Crystal record: Ti4C3Bi (R-3m)

The starting structure is a calculated one, made by putting other elements into a structure from the Materials Project or the Crystallography Open Database and relaxing it with the learned potential PET-OMat.

The geometry is from r2SCAN (VASP, 520 eV cutoff) under symmetry constraints. Single-point runs followed with RPA@r2SCAN (VASP). Values from PBEsol (VASP) and the machine-learned potential PET-OMAD-S follow a separate relaxation.

Computing times, on virtual CPUs of a shared Intel Xeon server
Method | k-points | One run
r2SCAN (VASP) | 13×13×13 | not given
PBEsol (VASP) | 13×13×13 | not given
RPA@r2SCAN (VASP) | n/a | not given
PET-OMAD-S | n/a | under 1 s on 1 CPU
PBEsol+DMFT (w2dynamics) | 12×12×12 | 17 min on 8 CPUs
One run is the wall time to compute the 8-atom cell from scratch, at fixed geometry with those k-points, plus any analysis of its bands, orbitals and charges, which differs between methods. The RPA's time for a cell covers about twenty starts of its program, on the primitive cell and several k-meshes, which count as one run. DMFT's k-points and times are for primitive cells, which can have fewer atoms, and one run covers its bands and all the iterations of its loop.

The formation energy's elemental references include diamond-cubic C. The RPA's numerical error is about 5 meV per atom in a crystal with a clear gap and 15 in one without, or at times three times that, so it doesn't resolve smaller differences. The density of states is a broadened average over interpolated bands, and can be 20% or more from the value at the Fermi level itself.

Method | Formation energy (eV/atom) | Volume per atom (Å³) | Bulk modulus (GPa) | Density of states at E_F (states/eV per atom)
r2SCAN | −0.823 | 13.10 | n/a | 0.68
PBEsol | −0.753 | 12.75 | n/a | 0.70
RPA@r2SCAN | −0.730 | n/a | n/a | n/a
PET-OMAD-S | −0.792 | 12.66 | 165 | n/a

It has no band gap in r2SCAN, and the states at the Fermi level are mainly Ti d. Dynamical mean-field theory (PBEsol+DMFT in w2dynamics; U = 3.7 eV and J = 0.57 eV on Ti d) describes the paramagnet at 600 K. Such results depend on U and J. The paramagnet is a Fermi liquid. It has a mass enhancement of 1.1 and no large unscreened d moment.

At 0 K, PET-OMAD-S finds no imaginary vibration in a supercell of 32 atoms.

data_Ti4C3Bi
_symmetry_space_group_name_H-M 'R-3m'
_symmetry_Int_Tables_number 166
_cell_length_a 3.179
_cell_length_b 3.179
_cell_length_c 35.939
_cell_angle_alpha 90
_cell_angle_beta 90
_cell_angle_gamma 120
loop_
_atom_site_label
_atom_site_fract_x
_atom_site_fract_y
_atom_site_fract_z
C1 0 0 0
C2 0 0 0.2628
Ti1 0 0 0.0974
Ti2 0 0 0.3658
Bi1 0 0 0.5